Relaxed structures: Pb4SnS5

The amount of Ga in Pb4SnS5 was varied, by putting it in place of one Pb atom (site 3 of 4) in cells of 40 and 10 atoms. In each cell the atoms and the lattice relaxed.

Ga substituting for Pb (site 3 of 4) in Pb4SnS5 (R-3m), 6.25% Ga, relaxed in PBEsol (VASP):
{"group": "R3m", "cell": {"a": 8.254, "c": 50.649}, "sites": [["Ga", "3a", 0, 0, 0.1685], ["Pb", "3a", 0, 0, 0.567], ["Pb", "3a", 0, 0, 0.7701], ["Pb", "3a", 0, 0, 0.9694], ["Pb", "9b", 0.0025, 0.5013, 0.7686], ["Pb", "9b", 0.1667, 0.3335, 0.502], ["Pb", "9b", 0.1673, 0.3345, 0.3031], ["Pb", "9b", 0.1681, 0.3363, 0.9019], ["S", "3a", 0, 0, 0.0672], ["S", "3a", 0, 0, 0.2695], ["S", "3a", 0, 0, 0.4681], ["S", "3a", 0, 0, 0.6706], ["S", "3a", 0, 0, 0.8687], ["S", "9b", 0.0004, 0.5002, 0.6707], ["S", "9b", 0.0024, 0.5012, 0.2693], ["S", "9b", 0.0081, 0.5041, 0.868], ["S", "9b", 0.1677, 0.3354, 0.4009], ["S", "9b", 0.1704, 0.3408, 0.8023], ["Sn", "3a", 0, 0, 0.3696], ["Sn", "9b", 0.0006, 0.5003, 0.3693]]}

Ga substituting for Pb (site 3 of 4) in Pb4SnS5 (R-3m), 6.25% Ga, relaxed in r2SCAN (VASP):
{"group": "R3m", "cell": {"a": 8.334, "c": 51.14}, "sites": [["Ga", "3a", 0, 0, 0.7864], ["Pb", "3a", 0, 0, 0.1858], ["Pb", "3a", 0, 0, 0.3881], ["Pb", "3a", 0, 0, 0.9861], ["Pb", "9b", 0.0002, 0.5001, 0.787], ["Pb", "9b", 0.0008, 0.5004, 0.9858], ["Pb", "9b", 0.0025, 0.5013, 0.387], ["Pb", "9b", 0.1681, 0.3362, 0.5203], ["S", "3a", 0, 0, 0.0868], ["S", "3a", 0, 0, 0.285], ["S", "3a", 0, 0, 0.4874], ["S", "3a", 0, 0, 0.686], ["S", "3a", 0, 0, 0.8882], ["S", "9b", 0, 0.5, 0.8883], ["S", "9b", 0.003, 0.5015, 0.4871], ["S", "9b", 0.1673, 0.3346, 0.6183], ["S", "9b", 0.1677, 0.3355, 0.0195], ["S", "9b", 0.1695, 0.3391, 0.4206], ["Sn", "3a", 0, 0, 0.586], ["Sn", "9b", 0.167, 0.334, 0.9198]]}

Ga substituting for Pb (site 3 of 4) in Pb4SnS5 (R-3m), 25% Ga, relaxed in PBEsol (VASP):
10
Lattice="3.4973 -2.0192 -0.0006 3.4973 2.0192 -0.0006 -2.3286 0 16.68" pbc="T T T"
S 4.456 0 1.701
Sn 2.125 0 3.347
S -0.206 0 4.959
Pb 4.457 0 6.783
S 2.126 0 8.476
Ga -0.205 0 9.908
S 4.458 0 11.34
Pb 2.127 0 13.043
S -0.204 0 14.857
Pb 4.459 0 16.579

Ga substituting for Pb (site 3 of 4) in Pb4SnS5 (R-3m), 25% Ga, relaxed in r2SCAN (VASP):
10
Lattice="3.5323 -2.0394 -0.0006 3.5323 2.0394 -0.0006 -2.3519 0 16.8247" pbc="T T T"
S 4.501 0 1.715
Sn 2.146 0 3.371
S -0.208 0 4.995
Pb 4.502 0 6.832
S 2.147 0 8.53
Ga -0.207 0 9.995
S 4.503 0 11.459
Pb 2.148 0 13.165
S -0.206 0 14.994
Pb 4.504 0 16.725
